Relaxed structures: CuInAsCl

In CuInAsCl, every Cu atom was replaced by Li, Ag or Au. Each began in the structure of CuInAsCl, and the atoms and the lattice relaxed within its symmetry.

CuInAsCl (R3m), unstable to distortion according to a learned potential, relaxed in PBEsol (VASP):
{"group": "R3m", "cell": {"a": 4.174, "c": 19.609}, "sites": [["As", "3a", 0, 0, 0.6203], ["Cl", "3a", 0, 0, 0.1307], ["Cu", "3a", 0, 0, 0.5031], ["In", "3a", 0, 0, 0.9959]]}
